Monoclinic Na3LiNb4O12 from first principles

This crystal was built from LiNbO3 (C2/c) by replacing 75% of the Li by Na in an ordered pattern.

Our DFT code relaxed the cell in r2SCAN, with our DFT code's soft PAW datasets, plane waves to 500 eV, Gaussian smearing of 0.02 eV. A copy was also relaxed with PBEsol (our DFT code) and the machine-learned potential MACE-MPA-0+D3(BJ).

Computing times, on virtual CPUs of a shared Intel Xeon (Granite Rapids) server
Method | k-points | One run
r2SCAN (our DFT code) | 4×4×2 | 2.1 min on 1 CPU
PBEsol (our DFT code) | 4×4×2 | 1.9 min on 1 CPU
SCAN (VASP) | 4×4×2 | not given
MACE-MPA-0+D3(BJ) | n/a | under 1 s on 1 CPU
One run is the wall time to compute the 20-atom cell from scratch, at fixed geometry with those k-points, plus any analysis of its bands, orbitals and charges, which differs between methods.

data_Na3LiNb4O12
_symmetry_space_group_name_H-M 'C2'
_symmetry_Int_Tables_number 5
_cell_length_a 5.555
_cell_length_b 9.019
_cell_length_c 10.767
_cell_angle_alpha 90
_cell_angle_beta 90.91
_cell_angle_gamma 90
loop_
_atom_site_label
_atom_site_fract_x
_atom_site_fract_y
_atom_site_fract_z
Li1 0 0.616 0
Na1 0 0.7477 0.5
Na2 0 0.2563 0
Na3 0 0.374 0.5
O1 0.0158 0.0639 0.147
O2 0.4153 0.0453 0.3502
O3 0.2088 0.2505 0.6474
O4 0.1409 0.7494 0.1305
O5 0.4031 0.4325 0.3423
O6 0.0059 0.462 0.1349
Nb1 0.2136 0.5764 0.2588
Nb2 0.2104 0.9231 0.2278

Li has 4 O at 2.00 to 2.01 Å; Nb has 6 O at 1.87 to 2.12 Å.

Property | r2SCAN | PBEsol | MACE-MPA-0+D3(BJ)
Band gap (eV) | 4.19 | 3.76 | n/a
Formation energy (eV/atom) | −2.699 | −2.531 | −2.564
Volume per atom (Å³) | 13.48 | 13.47 | 13.66
Bulk modulus (GPa) | n/a | n/a | 70
Harmonic-mean electron mass (m_e) | 3.044 | 3.360 | n/a
Harmonic-mean hole mass (m_e) | 3.34 | n/a | n/a

In r2SCAN the gap is indirect; the valence edge is mainly O p; the conduction edge is mainly Nb d.

At 0 K, r2SCAN finds a vibration that is very soft or unstable.